Relaxed structures: ZrTaN3

In ZrTaN3, one Ta atom in 8 was replaced by Ge, Ru or Hf. All runs used one cell of 40 atoms, in which the atoms and the lattice relaxed.

ZrTaN3 (Pnma), relaxed in r2SCAN:
{"group": "Pnma", "cell": {"a": 5.736, "b": 3.095, "c": 12.083}, "sites": [["N", "4c", 0.0317, 0.75, 0.3998], ["N", "4c", 0.1281, 0.25, 0.062], ["N", "4c", 0.144, 0.75, 0.7851], ["Ta", "4c", 0.2444, 0.25, 0.4502], ["Zr", "4c", 0.1572, 0.75, 0.2025]]}

ZrTaN3 (Pnma), relaxed in PBEsol0:
{"group": "Pnma", "cell": {"a": 5.675, "b": 3.073, "c": 11.934}, "sites": [["N", "4c", 0.0287, 0.25, 0.3994], ["N", "4c", 0.127, 0.75, 0.0621], ["N", "4c", 0.1452, 0.25, 0.785], ["Ta", "4c", 0.2433, 0.75, 0.451], ["Zr", "4c", 0.1554, 0.25, 0.2032]]}

Ge substituting for Ta in ZrTaN3 (Pnma), 1 in 8, spin-polarized, relaxed in r2SCAN:
40
Lattice="0 -6.1828 0 5.7747 -3.0914 0.0183 0.0383 3.0914 11.9852" pbc="T T T"
Ta 1.468 -5.41 0.608
Ta 1.482 -2.319 0.614
N 5.027 -8.501 0.776
N 5.021 -5.41 0.787
N 2.696 -6.947 1.23
N 2.696 -3.873 1.23
Zr 4.871 -6.953 2.467
Zr 4.871 -3.867 2.467
N 0.816 -5.41 2.579
N 0.824 -2.319 2.591
N 3.712 -2.319 3.452
N 3.701 -5.41 3.585
Zr 1.966 -3.87 3.589
Zr 1.966 -0.767 3.589
N 5.666 -6.968 4.803
N 5.666 -3.852 4.803
N 1.854 -5.41 5.231
Ge 4.699 -5.41 5.342
N 2.129 -2.319 5.296
Ta 4.296 -2.319 5.404
N 3.632 -3.956 6.594
Ta 1.42 -3.869 6.607
Ta 1.42 -0.768 6.607
N 3.632 -0.681 6.594
N 0.222 -2.319 7.246
N 0.184 0.773 7.286
Zr 3.857 -5.41 8.305
Zr 3.867 -2.319 8.459
N 2.136 -3.86 8.56
N 2.136 -0.777 8.56
N 4.984 -3.878 9.413
N 4.984 -0.759 9.413
Zr 0.941 -2.319 9.549
Zr 0.968 0.773 9.549
N 3.126 -2.319 10.784
N 3.109 0.773 10.821
N 0.778 -0.773 11.241
N 0.778 2.318 11.241
Ta 4.331 -3.869 11.4
Ta 4.331 -0.768 11.4

Ge substituting for Ta in ZrTaN3 (Pnma), 1 in 8, spin-polarized, relaxed in PBEsol:
40
Lattice="0 -6.157 0 5.7478 -3.0785 0.0174 0.0366 3.0785 11.8548" pbc="T T T"
Ta 1.469 -5.387 0.573
Ta 1.48 -2.309 0.585
N 5.009 -8.466 0.772
N 5.002 -5.387 0.783
N 2.721 -6.919 1.215
N 2.721 -3.855 1.215
Zr 4.878 -6.925 2.453
N 0.824 -5.387 2.546
Zr 4.878 -3.849 2.453
N 0.832 -2.309 2.56
N 3.702 -2.309 3.414
N 3.702 -5.387 3.548
Zr 1.991 -3.855 3.535
Zr 1.991 -0.763 3.535
N 5.667 -6.949 4.743
N 5.667 -3.826 4.743
N 1.872 -5.387 5.165
N 2.115 -2.309 5.22
Ge 4.711 -5.387 5.332
Ta 4.286 -2.309 5.376
Ta 1.416 -3.863 6.505
N 3.615 -3.924 6.549
Ta 1.416 -0.755 6.505
N 3.615 -0.693 6.549
N 0.178 -2.309 7.144
N 0.144 0.77 7.197
Zr 3.801 -5.387 8.248
Zr 3.804 -2.309 8.37
N 2.104 -3.842 8.47
N 2.104 -0.775 8.47
N 4.946 -3.86 9.312
N 4.946 -0.758 9.312
Zr 0.9 -2.309 9.433
Zr 0.921 0.77 9.43
N 3.068 -2.309 10.668
N 3.062 0.77 10.69
N 0.766 -0.768 11.113
N 0.766 2.307 11.113
Ta 4.3 -3.852 11.3
Ta 4.3 -0.766 11.3

Ge substituting for Ta in ZrTaN3 (Pnma), 1 in 8, spin-polarized, relaxed in PBEsol0:
40
Lattice="0 -6.1392 0 5.7104 -3.0696 0.0156 0.0327 3.0696 11.8314" pbc="T T T"
Ta 1.46 -5.372 0.589
Ta 1.471 -2.302 0.594
N 4.979 -8.441 0.763
N 4.973 -5.372 0.776
N 2.687 -6.899 1.216
N 2.687 -3.845 1.216
Zr 4.828 -6.902 2.445
Zr 4.828 -3.841 2.445
N 0.818 -5.372 2.547
N 0.828 -2.302 2.558
N 3.684 -2.302 3.406
N 3.673 -5.372 3.546
Zr 1.96 -3.841 3.533
Zr 1.96 -0.763 3.533
N 5.618 -6.914 4.737
N 5.618 -3.83 4.737
N 1.835 -5.372 5.152
N 2.118 -2.302 5.228
Ge 4.651 -5.372 5.297
Ta 4.267 -2.302 5.349
N 3.58 -3.941 6.506
Ta 1.392 -3.839 6.509
Ta 1.392 -0.765 6.509
N 3.58 -0.663 6.506
N 0.194 -2.302 7.144
N 0.152 0.767 7.182
Zr 3.793 -5.372 8.211
N 2.092 -3.832 8.449
Zr 3.804 -2.302 8.356
N 2.092 -0.772 8.449
N 4.913 -3.849 9.288
N 4.913 -0.755 9.288
Zr 0.915 -2.302 9.42
Zr 0.939 0.767 9.418
N 3.065 -2.302 10.639
N 3.051 0.767 10.671
N 0.756 -0.766 11.097
N 0.756 2.301 11.097
Ta 4.27 -3.842 11.264
Ta 4.27 -0.763 11.264

Ge substituting for Ta in ZrTaN3 (Pnma), 1 in 8, spin-polarized, relaxed in HSE06:
40
Lattice="0 -6.1677 0 5.7456 -3.0839 0.0192 0.0401 3.0839 11.9335" pbc="T T T"
Ta 1.463 -5.397 0.605
Ta 1.477 -2.313 0.608
N 5.006 -8.481 0.774
N 5 -5.397 0.786
N 2.687 -6.93 1.228
N 2.687 -3.863 1.228
Zr 4.846 -6.935 2.461
Zr 4.846 -3.858 2.461
N 0.814 -5.397 2.57
N 0.823 -2.313 2.581
N 3.698 -2.313 3.436
N 3.684 -5.397 3.569
Zr 1.956 -3.859 3.571
Zr 1.956 -0.767 3.571
N 5.642 -6.946 4.781
N 5.642 -3.847 4.781
N 1.843 -5.397 5.202
Ge 4.667 -5.397 5.317
N 2.128 -2.313 5.276
Ta 4.286 -2.313 5.385
N 3.611 -3.957 6.562
Ta 1.409 -3.856 6.58
Ta 1.409 -0.77 6.58
N 3.611 -0.669 6.562
N 0.222 -2.313 7.223
N 0.178 0.771 7.252
Zr 3.839 -5.397 8.271
Zr 3.85 -2.313 8.43
N 2.124 -3.851 8.525
N 2.124 -0.774 8.525
N 4.958 -3.868 9.371
N 4.958 -0.758 9.371
Zr 0.939 -2.313 9.505
Zr 0.966 0.771 9.506
N 3.108 -2.313 10.734
N 3.091 0.771 10.773
N 0.772 -0.771 11.193
N 0.772 2.313 11.193
Ta 4.308 -3.86 11.354
Ta 4.308 -0.766 11.354

Ru substituting for Ta in ZrTaN3 (Pnma), 1 in 8, spin-polarized, relaxed in r2SCAN:
40
Lattice="0 -6.1719 0 5.7104 -3.0859 -0.0335 -0.0699 3.0859 12.0826" pbc="T T T"
Ta 1.47 -5.4 0.613
Ta 1.47 -2.314 0.602
N 4.987 -8.486 0.729
N 4.987 -5.4 0.731
N 2.699 -6.939 1.195
N 2.699 -3.862 1.195
Zr 4.841 -6.946 2.433
Zr 4.841 -3.855 2.433
N 0.832 -5.4 2.601
N 0.841 -2.314 2.593
N 3.672 -5.4 3.438
N 3.676 -2.314 3.421
Zr 1.998 -3.853 3.606
Zr 1.998 -0.776 3.606
N 5.535 -6.963 4.805
N 5.535 -3.838 4.805
N 2.1 -5.4 5.28
N 2.078 -2.314 5.275
Ta 4.257 -2.314 5.426
Ru 4.236 -5.4 5.453
Ta 1.3 -3.851 6.605
Ta 1.3 -0.778 6.605
N 3.502 -3.869 6.762
N 3.502 -0.76 6.762
N 0.056 -2.314 7.188
N 0.11 0.771 7.244
Zr 3.676 -5.4 8.41
Zr 3.692 -2.314 8.469
N 1.959 -3.837 8.615
N 1.959 -0.792 8.615
N 4.829 -3.862 9.452
N 4.829 -0.767 9.452
Zr 0.85 0.771 9.626
Zr 0.83 -2.314 9.655
N 2.974 -2.314 10.843
N 2.967 0.771 10.848
N 0.671 -0.773 11.336
N 0.671 2.316 11.336
Ta 4.19 -3.858 11.458
Ta 4.19 -0.771 11.458

Ru substituting for Ta in ZrTaN3 (Pnma), 1 in 8, spin-polarized, relaxed in PBEsol:
40
Lattice="0 -6.1453 0 5.6802 -3.0727 -0.0402 -0.0844 3.0727 11.9589" pbc="T T T"
Ta 1.47 -5.377 0.579
Ta 1.473 -2.304 0.573
N 4.966 -8.45 0.722
N 4.967 -5.377 0.722
N 2.722 -6.909 1.181
N 2.722 -3.845 1.181
Zr 4.844 -6.915 2.41
Zr 4.844 -3.839 2.41
N 0.837 -5.377 2.572
N 0.845 -2.304 2.565
N 3.664 -5.377 3.395
N 3.666 -2.304 3.376
Zr 2.019 -3.838 3.56
Zr 2.019 -0.771 3.56
N 5.521 -6.928 4.748
N 5.521 -3.826 4.748
N 2.088 -5.377 5.22
N 2.066 -2.304 5.213
Ru 4.207 -5.377 5.407
Ta 4.232 -2.304 5.378
Ta 1.276 -3.838 6.517
Ta 1.276 -0.771 6.517
N 3.461 -3.858 6.697
N 3.461 -0.751 6.697
N 0.008 -2.304 7.11
N 0.066 0.768 7.182
Zr 3.614 -5.377 8.331
Zr 3.634 -2.304 8.38
N 1.928 -3.818 8.53
N 1.928 -0.791 8.53
N 4.782 -3.845 9.353
N 4.782 -0.764 9.353
Zr 0.786 -2.304 9.54
Zr 0.807 0.768 9.514
N 2.909 -2.304 10.73
N 2.905 0.768 10.73
N 0.652 -0.769 11.215
N 0.652 2.306 11.215
Ta 4.15 -3.841 11.356
Ta 4.15 -0.768 11.356

Ru substituting for Ta in ZrTaN3 (Pnma), 1 in 8, spin-polarized, relaxed in PBEsol0:
40
Lattice="0 -6.1275 0 5.6478 -3.0637 -0.019 -0.0393 3.0637 11.93" pbc="T T T"
Ta 1.459 -5.362 0.599
Ta 1.458 -2.298 0.589
N 4.936 -8.425 0.731
N 4.933 -5.362 0.734
N 2.68 -6.887 1.205
N 2.68 -3.836 1.205
Zr 4.789 -6.896 2.415
Zr 4.789 -3.827 2.415
N 0.821 -5.362 2.573
N 0.829 -2.298 2.563
N 3.635 -5.362 3.429
N 3.639 -2.298 3.385
Zr 1.967 -3.824 3.553
Zr 1.967 -0.772 3.553
N 5.495 -6.908 4.743
N 5.495 -3.815 4.743
N 2.127 -5.362 5.22
N 2.074 -2.298 5.217
Ru 4.221 -5.362 5.378
Ta 4.227 -2.298 5.363
Ta 1.312 -3.82 6.53
Ta 1.312 -0.776 6.53
N 3.492 -3.844 6.682
N 3.492 -0.752 6.682
N 0.07 -2.298 7.111
N 0.123 0.766 7.156
Zr 3.658 -5.362 8.311
Zr 3.677 -2.298 8.376
N 1.963 -3.811 8.511
N 1.963 -0.784 8.511
N 4.796 -3.833 9.346
N 4.796 -0.762 9.346
Zr 0.838 -2.298 9.528
Zr 0.861 0.766 9.503
N 2.951 -2.298 10.712
N 2.944 0.766 10.721
N 0.688 -0.766 11.196
N 0.688 2.298 11.196
Ta 4.164 -3.83 11.329
Ta 4.164 -0.766 11.329

Ru substituting for Ta in ZrTaN3 (Pnma), 1 in 8, spin-polarized, relaxed in HSE06:
40
Lattice="0 -6.1585 0 5.683 -3.0792 -0.0202 -0.0417 3.0792 12.0271" pbc="T T T"
Ta 1.465 -5.389 0.613
Ta 1.463 -2.309 0.601
N 4.965 -8.468 0.737
N 4.962 -5.389 0.74
N 2.683 -6.922 1.212
N 2.683 -3.855 1.212
Zr 4.809 -6.932 2.431
Zr 4.809 -3.846 2.431
N 0.82 -5.389 2.596
N 0.828 -2.309 2.585
N 3.656 -2.309 3.411
N 3.65 -5.389 3.452
Zr 1.968 -3.843 3.586
Zr 1.968 -0.776 3.586
N 5.516 -6.943 4.783
N 5.516 -3.834 4.783
N 2.131 -5.389 5.261
N 2.081 -2.309 5.26
Ru 4.238 -5.389 5.411
Ta 4.247 -2.309 5.399
Ta 1.322 -3.839 6.591
Ta 1.322 -0.78 6.591
N 3.514 -3.862 6.733
N 3.514 -0.756 6.733
N 0.085 -2.309 7.174
N 0.134 0.77 7.211
Zr 3.692 -5.389 8.372
Zr 3.71 -2.309 8.441
N 1.98 -3.831 8.58
N 1.98 -0.787 8.58
N 4.831 -3.853 9.419
N 4.831 -0.766 9.419
Zr 0.853 -2.309 9.61
Zr 0.876 0.77 9.585
N 2.982 -2.309 10.799
N 2.974 0.77 10.811
N 0.693 -0.77 11.286
N 0.693 2.31 11.286
Ta 4.192 -3.849 11.412
Ta 4.192 -0.769 11.412

Hf substituting for Ta in ZrTaN3 (Pnma), 1 in 8, relaxed in r2SCAN:
40
Lattice="0 -6.2059 0 5.7481 -3.103 0.01 0.0208 3.103 12.1018" pbc="T T T"
Ta 1.458 -5.43 0.594
Ta 1.458 -2.327 0.598
N 5.004 -8.533 0.758
N 5.008 -5.43 0.755
N 2.684 -6.985 1.187
N 2.684 -3.875 1.187
Zr 4.839 -6.978 2.469
Zr 4.839 -3.882 2.469
N 0.829 -5.43 2.582
N 0.823 -2.327 2.593
N 3.676 -5.43 3.399
N 3.692 -2.327 3.444
Zr 1.968 -3.887 3.607
Zr 1.968 -0.767 3.607
N 5.612 -7.046 4.827
N 5.612 -3.815 4.827
N 2.118 -5.43 5.303
N 2.135 -2.327 5.287
Ta 4.372 -2.327 5.448
Hf 4.388 -5.43 5.489
Ta 1.439 -3.884 6.65
Ta 1.439 -0.771 6.65
N 3.618 -3.835 6.846
N 3.618 -0.819 6.846
N 0.228 -2.327 7.285
N 0.221 0.776 7.287
Zr 3.79 -5.43 8.528
Zr 3.78 -2.327 8.514
N 2.066 -3.885 8.678
N 2.066 -0.769 8.678
N 4.937 -3.881 9.514
N 4.937 -0.773 9.514
Zr 0.918 -2.327 9.643
Zr 0.911 0.776 9.646
N 3.075 -2.327 10.902
N 3.077 0.776 10.899
N 0.75 -0.776 11.347
N 0.75 2.328 11.347
Ta 4.297 -3.879 11.517
Ta 4.297 -0.775 11.517

Hf substituting for Ta in ZrTaN3 (Pnma), 1 in 8, relaxed in PBEsol:
40
Lattice="0 -6.1794 0 5.72 -3.0897 0.0073 0.0152 3.0897 11.9684" pbc="T T T"
Ta 1.458 -5.407 0.569
Ta 1.459 -2.317 0.572
N 4.986 -5.407 0.748
N 4.982 -8.497 0.753
N 2.703 -6.954 1.182
N 2.703 -3.86 1.182
Zr 4.844 -6.949 2.449
Zr 4.844 -3.865 2.449
N 0.832 -5.407 2.554
N 0.826 -2.317 2.563
N 3.666 -5.407 3.36
N 3.683 -2.317 3.407
Zr 1.987 -3.87 3.552
Zr 1.987 -0.765 3.552
N 5.612 -7.015 4.771
N 5.612 -3.799 4.771
N 2.108 -5.407 5.233
N 2.126 -2.317 5.221
Hf 4.371 -5.407 5.434
Ta 4.35 -2.317 5.411
Ta 1.417 -3.867 6.556
Ta 1.417 -0.767 6.556
N 3.592 -3.822 6.773
N 3.592 -0.812 6.773
N 0.193 -2.317 7.213
N 0.179 0.772 7.207
Zr 3.741 -5.407 8.438
Zr 3.731 -2.317 8.432
N 2.043 -3.869 8.579
N 2.043 -0.766 8.579
N 4.901 -3.864 9.409
N 4.901 -0.771 9.409
Zr 0.884 -2.317 9.526
Zr 0.878 0.772 9.529
N 3.022 -2.317 10.775
N 3.023 0.772 10.774
N 0.739 -0.773 11.218
N 0.739 2.318 11.218
Ta 4.265 -3.862 11.406
Ta 4.265 -0.772 11.406

Hf substituting for Ta in ZrTaN3 (Pnma), 1 in 8, relaxed in HSE06:
40
Lattice="0 -6.1881 0 5.7248 -3.0941 0.0078 0.0161 3.0941 12.0491" pbc="T T T"
Ta 1.455 -5.415 0.59
Ta 1.455 -2.321 0.594
N 4.99 -5.415 0.749
N 4.985 -8.509 0.753
N 2.677 -6.965 1.183
N 2.677 -3.864 1.183
Zr 4.819 -6.958 2.458
Zr 4.819 -3.871 2.458
N 0.827 -5.415 2.571
N 0.82 -2.321 2.583
N 3.661 -5.415 3.376
N 3.678 -2.321 3.424
Zr 1.961 -3.876 3.587
Zr 1.961 -0.765 3.587
N 5.592 -7.027 4.8
N 5.592 -3.802 4.8
N 2.107 -5.415 5.275
N 2.128 -2.321 5.26
Ta 4.358 -2.321 5.426
Hf 4.372 -5.415 5.465
Ta 1.427 -3.873 6.621
Ta 1.427 -0.769 6.621
N 3.595 -3.824 6.818
N 3.595 -0.818 6.818
N 0.224 -2.321 7.257
N 0.213 0.774 7.257
Zr 3.769 -5.415 8.495
Zr 3.76 -2.321 8.479
N 2.052 -3.875 8.643
N 2.052 -0.766 8.643
N 4.912 -3.87 9.469
N 4.912 -0.771 9.469
Zr 0.911 -2.321 9.599
Zr 0.904 0.774 9.602
N 3.054 -2.321 10.849
N 3.056 0.774 10.846
N 0.738 -0.774 11.297
N 0.738 2.321 11.297
Ta 4.273 -3.868 11.466
Ta 4.273 -0.773 11.466
